Relaxed structures: HfIrSn

In HfIrSn, a fraction x of the Hf atoms was replaced by Zr. Every composition used one cell of 12 atoms with 4 of these sites, and the atoms and the lattice relaxed.

Hf3ZrIr4Sn4 (Pm), relaxed in PBEsol (VASP):
{"group": "Pm", "cell": {"a": 6.816, "b": 4.232, "c": 7.886, "beta": 90.16}, "sites": [["Hf", "1a", 0.0209, 0, 0.7707], ["Hf", "1b", 0.4773, 0.5, 0.2724], ["Hf", "1b", 0.9788, 0.5, 0.2289], ["Ir", "1a", 0.1279, 0, 0.4209], ["Ir", "1a", 0.6258, 0, 0.0804], ["Ir", "1b", 0.3724, 0.5, 0.9248], ["Ir", "1b", 0.8747, 0.5, 0.5786], ["Sn", "1a", 0.2331, 0, 0.093], ["Sn", "1a", 0.7359, 0, 0.4047], ["Sn", "1b", 0.2658, 0.5, 0.5954], ["Sn", "1b", 0.7646, 0.5, 0.9063], ["Zr", "1a", 0.5229, 0, 0.7239]]}

HfZrIr2Sn2 (Pmn21), relaxed in PBEsol (VASP):
{"group": "Pmn2_1", "cell": {"a": 4.239, "b": 6.839, "c": 7.875}, "sites": [["Hf", "2a", 0, 0.2705, 0.7274], ["Ir", "2a", 0, 0.3795, 0.075], ["Ir", "2a", 0, 0.8753, 0.4203], ["Sn", "2a", 0, 0.4853, 0.4047], ["Sn", "2a", 0, 0.9893, 0.0959], ["Zr", "2a", 0, 0.7712, 0.7768]]}

HfZr3Ir4Sn4 (Pm), relaxed in PBEsol (VASP):
{"group": "Pm", "cell": {"a": 6.861, "b": 4.247, "c": 7.862, "beta": 90.16}, "sites": [["Hf", "1b", 0.9816, 0.5, 0.2266], ["Ir", "1a", 0.1276, 0, 0.4207], ["Ir", "1a", 0.6297, 0, 0.0758], ["Ir", "1b", 0.3726, 0.5, 0.9246], ["Ir", "1b", 0.8707, 0.5, 0.574], ["Sn", "1a", 0.2408, 0, 0.096], ["Sn", "1a", 0.7393, 0, 0.4022], ["Sn", "1b", 0.2584, 0.5, 0.5984], ["Sn", "1b", 0.761, 0.5, 0.904], ["Zr", "1a", 0.0188, 0, 0.7773], ["Zr", "1a", 0.5201, 0, 0.7212], ["Zr", "1b", 0.4794, 0.5, 0.2791]]}

ZrIrSn (Pnma), relaxed in PBEsol (VASP):
{"group": "Pnma", "cell": {"a": 6.887, "b": 4.253, "c": 7.85}, "sites": [["Ir", "4c", 0.1292, 0.25, 0.4248], ["Sn", "4c", 0.2429, 0.25, 0.0983], ["Zr", "4c", 0.0184, 0.25, 0.7795]]}
